Trigonal VWC from first principles

VWC was modelled from TiWC (P31m; itself made from Ta2N by substitution) by replacing Ti by V.

The DFT code relaxed the cell in r2SCAN, with the DFT code's soft PAW datasets, plane waves to 500 eV, Gaussian smearing of 0.1 eV. A copy was also relaxed with the hybrid HSE06.

Computing times, on virtual CPUs of a shared Intel Xeon server
Method | k-points | One run
r2SCAN | 8×8×7 | 1.8 min on 1 CPU
r2SCAN+SOC | 8×8×7 | 2.2 min on 2 CPUs
HSE06 | 8×8×7 | 2.2 min on 6 CPUs
PBEsol+DMFT (w2dynamics) | 8×10×10 | not given
One run is the wall time to compute the 9-atom cell from scratch, at fixed geometry with those k-points, plus any analysis of its bands, orbitals and charges, which differs between methods. DMFT's k-points and times are for primitive cells, which can have fewer atoms, and one run covers its bands and all the iterations of its loop.

The formation energy's elemental references include diamond-cubic C. The resistivity is only the part that phonons cause in a perfect, ordered crystal, by the Boltzmann equation with harmonic phonons and no thermal expansion. In tests, half of 74 compounds measured 1.1 to 2 times r2SCAN's value, or 1.2 to 2.1 times PBEsol's, in part from their defects. A quarter measured more, carbides often several times as much, and a few about a third less than was computed. Spin-orbit coupling is left out, and can matter with W: in tests with Ta, W, Re, Ir and Pt, leaving it out put the resistivity 4 to 36% low. The mean over directions is the inverse of the mean conductivity, and is near a polycrystal's value. HSE06 tends to make a metal's bands too wide and its moments too large, so a GGA is often nearer to measurement.

The crystal is trigonal (P31m). Its primitive cell in extended XYZ format, in Å:
9
Lattice="5.1032 0 0 -2.5516 4.4195 0 0 0 4.6359" pbc="T T T"
C 2.552 1.473 2.249
C 0 2.946 2.249
C 0 0 0.095
V 0.873 1.512 1.136
V -1.679 2.907 1.136
V 3.357 0 1.136
W 1.691 2.929 3.514
W -0.86 1.49 3.514
W 1.721 0 3.514

At 0 K, r2SCAN finds no imaginary vibration in a supercell of 108 atoms.

Property | r2SCAN | HSE06
Formation energy (eV/atom) | −0.382 | −0.397
Volume per atom (Å³) | 11.62 | 11.43
Resistivity from phonons at 300 K (mean over directions), in μΩ cm | 38.1 | n/a

It has no band gap in r2SCAN, and the states at the Fermi level are mainly V d and W d. It has none in HSE06 either. Dynamical mean-field theory (PBEsol+DMFT in w2dynamics; U = 4.9 eV and J = 0.64 eV on V d) describes the paramagnet at 600 K. Such results depend on U and J. The paramagnet is a Fermi liquid. It has a mass enhancement of 1.1 and no large unscreened d moment.